Ni4ZnO5 (C2/m)

The starting structure is Materials Project mp-1215716.

VASP relaxed the atoms and the lattice in PBE+U, with PBE PAW potentials (O, Ni_pv, Zn), a 520 eV cutoff, Gaussian smearing of 0.05 eV, U = 6.2 eV on Ni d and 5×4×4 k-points along the computed cell's own vectors. r2SCAN was run once at that geometry, with no U, from the same starting spins. The spins are collinear and spin–orbit coupling is left out, so no moment has an orbital part. An atom's moment is the part within a sphere round it, so the atoms' moments needn't add up to the cell's. In a test, such moments on V to Ni lay typically 0.2 to 0.4 μB from measured ordered moments. In a test, a search of spin orders like the one below ended with antiparallel spins for three in four known antiferromagnets, and with parallel ones for seven in eight ferromagnets.

Computing times, on virtual CPUs of a shared Intel Xeon server
Method | k-points | Work | Runs | Total CPU time
PBE+U (VASP) | 5×4×4 | 1 cell of 20 atoms, relaxed | 8 | 6.2 h
r2SCAN (VASP) | 5×4×4 | 1 cell of 20 atoms, fixed geometry | 1 | 76 min
A total includes any relaxation, mostly from another method's geometry, and further runs for band edges, spin states, other properties or references, whose cells and meshes can differ.

The PBE+U formation energy is against the pure elements, each relaxed by the same method but with no U on Ni. It includes the fitted corrections of Wang et al. (2021) that the Materials Project uses: −0.687 eV for each O and −2.541 eV for each Ni. In a test on known compounds, such values lay typically 0.05 eV per atom from measured enthalpies, and over 0.18 in one case of ten. It doesn't show whether the crystal is stable against other compounds.

Net spin moment of the 20-atom cell: PBE+U gives 0.00 μB, r2SCAN gives 0.00 μB
Formation energy: PBE+U gives −1.316 eV/atom
Volume: PBE+U gives 9.52 Å³ per atom

In PBE+U the state given has antiparallel spins that cancel, and a gap at the computed k-points. Its spins started with sizes of 3 μB on Ni. The cell was doubled to hold this order. The crystal was first relaxed from a start with parallel spins, and two other patterns of signs were then tried at that geometry. The lower lay 54 meV per atom of Ni below the first state, so it was relaxed in its turn and is the one given. The first had parallel spins, with a net moment of 16.00 μB for this cell. An order that wasn't tried may lie lower. The relaxation kept the symmetry of the atoms and their starting spins. Any distortions of under 0.02 Å were then averaged out.

The crystal is monoclinic (C2/m). Its 20-atom cell in POSCAR format:
Ni4ZnO5
1.0
4.9721 -1.4978 -0.0016
0 5.9912 0
1.3531 1.4978 6.3882
O Ni Zn
10 8 2
Direct
0.5 0.25 0.5
0.3066 0.8523 0.8973
0.0997 0.9492 0.3031
0.9003 0.0508 0.6969
0.6934 0.1477 0.1027
0.5 0.75 0.5
0.3066 0.3523 0.8973
0.0997 0.4492 0.3031
0.9003 0.5508 0.6969
0.6934 0.6477 0.1027
0.7985 0.0996 0.4001
0.6023 0.7009 0.7986
0.3977 0.2991 0.2014
0.2015 0.9004 0.5999
0.7985 0.5996 0.4001
0.6023 0.2009 0.7986
0.3977 0.7991 0.2014
0.2015 0.4004 0.5999
0 0 0
0 0.5 0

Spin moments in μB, in the same order of atoms:
PBE+U: 0.00 0.00 0.03 0.03 0.00 0.00 0.00 −0.03 −0.03 0.00 1.75 1.76 1.76 1.75 −1.75 −1.76 −1.76 −1.75 0.03 −0.03
r2SCAN: 0.00 0.00 0.04 0.04 0.00 0.00 0.00 −0.04 −0.04 0.00 1.60 1.62 1.62 1.60 −1.60 −1.62 −1.62 −1.60 0.04 −0.04